Relaxed structures: Nd2SbO2

Biaxial strain was applied to Nd2SbO2 in the (110) plane. Positive strain is tensile. Indices refer to the conventional cell of the ordered crystal (I4/mmm). The atoms and the rest of the lattice relaxed, so that the only stress is the imposed one.

Nd2SbO2 (I4/mmm), -1% biaxial strain in the (110) plane, spin-polarized, relaxed in PBE (VASP):
{"group": "Fmmm", "cell": {"a": 5.552, "b": 5.634, "c": 13.574}, "sites": [["Nd", "8i", 0, 0, 0.3369], ["O", "8f", 0.25, 0.25, 0.25], ["Sb", "4a", 0, 0, 0]]}

Nd2SbO2 (I4/mmm), +2% biaxial strain in the (110) plane, other dimensions held, spin-polarized, relaxed in PBE (VASP):
{"group": "Fmmm", "cell": {"a": 5.609, "b": 5.721, "c": 13.985}, "sites": [["Nd", "8i", 0, 0, 0.3336], ["O", "8f", 0.25, 0.25, 0.25], ["Sb", "4a", 0, 0, 0]]}
